Relaxed structures: Mg2SiO4

In Mg2SiO4, a fraction x of the Si atoms was replaced by Ti. Every composition used one cell of 14 atoms with 2 of these sites, and the atoms and the lattice relaxed.

Mg2SiO4 (Fd-3m), relaxed in SCAN+rVV10 (VASP):
{"group": "Fd-3m", "origin": 2, "cell": {"a": 8.027}, "sites": [["Mg", "16c", 0, 0, 0], ["O", "32e", 0.0055, 0.0055, 0.7445], ["Si", "8b", 0.125, 0.125, 0.625]]}

Mg4TiSiO8 (F-43m), relaxed in r2SCAN (VASP):
{"group": "F-43m", "cell": {"a": 8.222}, "sites": [["Mg", "16e", 0.1256, 0.1256, 0.3744], ["O", "16e", 0.1282, 0.1282, 0.1282], ["O", "16e", 0.1319, 0.1319, 0.6319], ["Si", "4d", 0.25, 0.25, 0.75], ["Ti", "4a", 0, 0, 0]]}

Mg4TiSiO8 (F-43m), relaxed in SCAN+rVV10 (VASP):
{"group": "F-43m", "cell": {"a": 8.195}, "sites": [["Mg", "16e", 0.1255, 0.1255, 0.3745], ["O", "16e", 0.1284, 0.1284, 0.1284], ["O", "16e", 0.1318, 0.1318, 0.6318], ["Si", "4d", 0.25, 0.25, 0.75], ["Ti", "4a", 0, 0, 0]]}

Mg4TiSiO8 (F-43m), relaxed in LDA (SIESTA):
{"group": "F-43m", "cell": {"a": 8.176}, "sites": [["Mg", "16e", 0.1255, 0.1255, 0.3745], ["O", "16e", 0.1278, 0.1278, 0.1278], ["O", "16e", 0.1312, 0.1312, 0.6312], ["Si", "4d", 0.25, 0.25, 0.75], ["Ti", "4a", 0, 0, 0]]}

Mg2TiO4 (Fd-3m), relaxed in r2SCAN (VASP):
{"group": "Fd-3m", "origin": 2, "cell": {"a": 8.372}, "sites": [["Mg", "16c", 0, 0, 0], ["O", "32e", 0.0021, 0.0021, 0.2479], ["Ti", "8b", 0.125, 0.125, 0.625]]}
